Crystal record: Hf4Si3GeS4 (I-42m)

This crystal was modelled from HfSiS (P4/nmm) by replacing 25% of the Si by Ge in an ordered pattern.

Method
PBEsol: plane-wave DFT (VASP), gave the structure
PET-OMAD-S: machine-learned potential, relaxed for itself

Computing times, on virtual CPUs of a shared Intel Xeon server
Method | k-points | One run
PBEsol (VASP) | 6×6×6 | 3 min on 1 CPU
PET-OMAD-S | n/a | under 1 s on 1 CPU
One run is the wall time to compute the 12-atom cell from scratch, at fixed geometry with those k-points, plus any analysis of its bands, orbitals and charges, which differs between methods.

The formation energy's elemental references include the S8 molecule. The thermal expansion is from quasi-harmonic theory to first order, for the perfect crystal. Against 85 measured crystals, PBEsol's mean coefficient was typically 8% off in insulators and 12% in metals, mostly too low, and one time in ten a quarter off or more. The phonons were computed in supercells, with k-meshes of their own. The learned potential's expansion is only a rough guide: typically 10% off PBEsol's, and at times a third or more. The heat capacity is that of harmonic phonons and any free electrons at the static lattice, with the work of expansion. Against 97 measured crystals, PBEsol's heat capacity was typically 1.5% off, and one time in ten 5% or more.

Structure
The crystal is tetragonal, I-42m (No. 121), with a = 4.981 Å, c = 15.790 Å. Its sites are Ge 2a (0, 0, 0); Si 2b (0, 0, 1/2), 4c (0, 1/2, 0); S 8i (0.249, 0.249, 0.1902); Hf 8i (0.248, 0.248, 0.3641).

Properties
Method | Formation energy (eV/atom) | Volume per atom (Å³) | Mean linear thermal expansion coefficient at 300 K (10⁻⁶/K) | Heat capacity at constant pressure at 300 K (J/(K·mol of atoms))
PBEsol | −1.245 | 16.32 | 8.01 | 22.5
PET-OMAD-S | −1.240 | 16.38 | 7.63 | 22.6

It has no band gap in PBEsol.

Stability
At 0 K, PBEsol finds no imaginary vibration at the zone centre.